Relaxed structures: TaMoSSe3

In TaMoSSe3, every Ta atom was replaced by V, Nb or W. Each began in the structure of TaMoSSe3, and the atoms and the lattice relaxed within its symmetry.

TaMoSSe3 (P3m1), relaxed in r2SCAN+D3(BJ) (our DFT code):
{"group": "P3m1", "cell": {"a": 3.343, "c": 12.784}, "sites": [["Mo", "1c", "2/3", "1/3", 0.2572], ["S", "1a", 0, 0, 0.3733], ["Se", "1a", 0, 0, 0.1277], ["Se", "1c", "2/3", "1/3", 0.6148], ["Se", "1c", "2/3", "1/3", 0.8798], ["Ta", "1a", 0, 0, 0.7471]]}

TaMoSSe3 (P3m1), relaxed in rVV10 (our DFT code):
{"group": "P3m1", "cell": {"a": 3.393, "c": 12.888}, "sites": [["Mo", "1c", "2/3", "1/3", 0.2575], ["S", "1a", 0, 0, 0.3742], ["Se", "1a", 0, 0, 0.1264], ["Se", "1c", "2/3", "1/3", 0.6133], ["Se", "1c", "2/3", "1/3", 0.8815], ["Ta", "1a", 0, 0, 0.7472]]}

TaMoSSe3 (P3m1), relaxed in r2SCAN+rVV10 (our DFT code):
{"group": "P3m1", "cell": {"a": 3.347, "c": 12.845}, "sites": [["Mo", "1c", "2/3", "1/3", 0.257], ["S", "1a", 0, 0, 0.3727], ["Se", "1a", 0, 0, 0.128], ["Se", "1c", "2/3", "1/3", 0.6155], ["Se", "1c", "2/3", "1/3", 0.8795], ["Ta", "1a", 0, 0, 0.7473]]}

TaMoSSe3 (P3m1), relaxed in HSE06+D3(BJ) (our DFT code):
{"group": "P3m1", "cell": {"a": 3.281, "c": 12.292}, "sites": [["Mo", "1c", "2/3", "1/3", 0.2568], ["S", "1a", 0, 0, 0.3773], ["Se", "1a", 0, 0, 0.1225], ["Se", "1c", "2/3", "1/3", 0.6094], ["Se", "1c", "2/3", "1/3", 0.8862], ["Ta", "1a", 0, 0, 0.7477]]}

VMoSSe3 (P3m1), spin-polarized, relaxed in r2SCAN+D3(BJ) (our DFT code):
{"group": "P3m1", "cell": {"a": 3.275, "c": 12.711}, "sites": [["Mo", "1c", "2/3", "1/3", 0.2574], ["S", "1a", 0, 0, 0.3759], ["Se", "1a", 0, 0, 0.1255], ["Se", "1c", "2/3", "1/3", 0.6217], ["Se", "1c", "2/3", "1/3", 0.8725], ["V", "1a", 0, 0, 0.747]]}

VMoSSe3 (P3m1), spin-polarized, relaxed in r2SCAN+rVV10 (our DFT code):
{"group": "P3m1", "cell": {"a": 3.28, "c": 12.796}, "sites": [["Mo", "1c", "2/3", "1/3", 0.2573], ["S", "1a", 0, 0, 0.3752], ["Se", "1a", 0, 0, 0.1262], ["Se", "1c", "2/3", "1/3", 0.6225], ["Se", "1c", "2/3", "1/3", 0.8718], ["V", "1a", 0, 0, 0.747]]}

VMoSSe3 (P3m1), spin-polarized, relaxed in HSE06+D3(BJ) (our DFT code):
{"group": "P3m1", "cell": {"a": 3.209, "c": 12.236}, "sites": [["Mo", "1c", "2/3", "1/3", 0.257], ["S", "1a", 0, 0, 0.3801], ["Se", "1a", 0, 0, 0.1201], ["Se", "1c", "2/3", "1/3", 0.6177], ["Se", "1c", "2/3", "1/3", 0.8775], ["V", "1a", 0, 0, 0.7476]]}

NbMoSSe3 (P3m1), relaxed in r2SCAN+D3(BJ) (our DFT code):
{"group": "P3m1", "cell": {"a": 3.344, "c": 12.746}, "sites": [["Mo", "1c", "2/3", "1/3", 0.2571], ["Nb", "1a", 0, 0, 0.7473], ["S", "1a", 0, 0, 0.3734], ["Se", "1a", 0, 0, 0.1272], ["Se", "1c", "2/3", "1/3", 0.614], ["Se", "1c", "2/3", "1/3", 0.881]]}

NbMoSSe3 (P3m1), relaxed in r2SCAN+rVV10 (our DFT code):
{"group": "P3m1", "cell": {"a": 3.349, "c": 12.82}, "sites": [["Mo", "1c", "2/3", "1/3", 0.257], ["Nb", "1a", 0, 0, 0.7474], ["S", "1a", 0, 0, 0.3728], ["Se", "1a", 0, 0, 0.1278], ["Se", "1c", "2/3", "1/3", 0.6147], ["Se", "1c", "2/3", "1/3", 0.8804]]}

NbMoSSe3 (P3m1), relaxed in HSE06+D3(BJ) (our DFT code):
{"group": "P3m1", "cell": {"a": 3.274, "c": 12.281}, "sites": [["Mo", "1c", "2/3", "1/3", 0.2567], ["Nb", "1a", 0, 0, 0.7478], ["S", "1a", 0, 0, 0.3774], ["Se", "1a", 0, 0, 0.1221], ["Se", "1c", "2/3", "1/3", 0.6092], ["Se", "1c", "2/3", "1/3", 0.8867]]}

WMoSSe3 (P3m1), relaxed in r2SCAN+rVV10 (our DFT code):
{"group": "P3m1", "cell": {"a": 3.269, "c": 12.945}, "sites": [["Mo", "1c", "2/3", "1/3", 0.2571], ["S", "1a", 0, 0, 0.374], ["Se", "1a", 0, 0, 0.1272], ["Se", "1c", "2/3", "1/3", 0.6177], ["Se", "1c", "2/3", "1/3", 0.8767], ["W", "1a", 0, 0, 0.7473]]}

WMoSSe3 (P3m1), relaxed in HSE06+D3(BJ) (our DFT code):
{"group": "P3m1", "cell": {"a": 3.204, "c": 12.35}, "sites": [["Mo", "1c", "2/3", "1/3", 0.2569], ["S", "1a", 0, 0, 0.379], ["Se", "1a", 0, 0, 0.1212], ["Se", "1c", "2/3", "1/3", 0.6115], ["Se", "1c", "2/3", "1/3", 0.8837], ["W", "1a", 0, 0, 0.7477]]}

VMoSSe3 (P3m1), held on the lattice of TaMoSSe3, spin-polarized, relaxed in r2SCAN+D3(BJ) (our DFT code):
{"group": "P3m1", "cell": {"a": 3.343, "c": 12.777}, "sites": [["Mo", "1c", "2/3", "1/3", 0.2573], ["S", "1a", 0, 0, 0.3738], ["Se", "1a", 0, 0, 0.1276], ["Se", "1c", "2/3", "1/3", 0.6236], ["Se", "1c", "2/3", "1/3", 0.8707], ["V", "1a", 0, 0, 0.747]]}

VMoSSe3 (P3m1), held on the lattice of TaMoSSe3, spin-polarized, relaxed in rVV10 (our DFT code):
{"group": "P3m1", "cell": {"a": 3.393, "c": 12.882}, "sites": [["Mo", "1c", "2/3", "1/3", 0.2581], ["S", "1a", 0, 0, 0.3749], ["Se", "1a", 0, 0, 0.1266], ["Se", "1c", "2/3", "1/3", 0.6222], ["Se", "1c", "2/3", "1/3", 0.8716], ["V", "1a", 0, 0, 0.7467]]}

VMoSSe3 (P3m1), held on the lattice of TaMoSSe3, spin-polarized, relaxed in rev-vdW-DF2 (VASP):
{"group": "P3m1", "cell": {"a": 3.341, "c": 12.776}, "sites": [["Mo", "1c", "2/3", "1/3", 0.258], ["S", "1a", 0, 0, 0.375], ["Se", "1a", 0, 0, 0.1265], ["Se", "1c", "2/3", "1/3", 0.6221], ["Se", "1c", "2/3", "1/3", 0.8718], ["V", "1a", 0, 0, 0.7467]]}

VMoSSe3 (P3m1), held on the lattice of TaMoSSe3, spin-polarized, relaxed in r2SCAN+rVV10 (our DFT code):
{"group": "P3m1", "cell": {"a": 3.347, "c": 12.844}, "sites": [["Mo", "1c", "2/3", "1/3", 0.2572], ["S", "1a", 0, 0, 0.3732], ["Se", "1a", 0, 0, 0.1281], ["Se", "1c", "2/3", "1/3", 0.6242], ["Se", "1c", "2/3", "1/3", 0.8702], ["V", "1a", 0, 0, 0.7471]]}

VMoSSe3 (P3m1), held on the lattice of TaMoSSe3, spin-polarized, relaxed in HSE06+D3(BJ) (our DFT code):
{"group": "P3m1", "cell": {"a": 3.281, "c": 12.295}, "sites": [["Mo", "1c", "2/3", "1/3", 0.2568], ["S", "1a", 0, 0, 0.3777], ["Se", "1a", 0, 0, 0.1223], ["Se", "1c", "2/3", "1/3", 0.6197], ["Se", "1c", "2/3", "1/3", 0.8757], ["V", "1a", 0, 0, 0.7477]]}
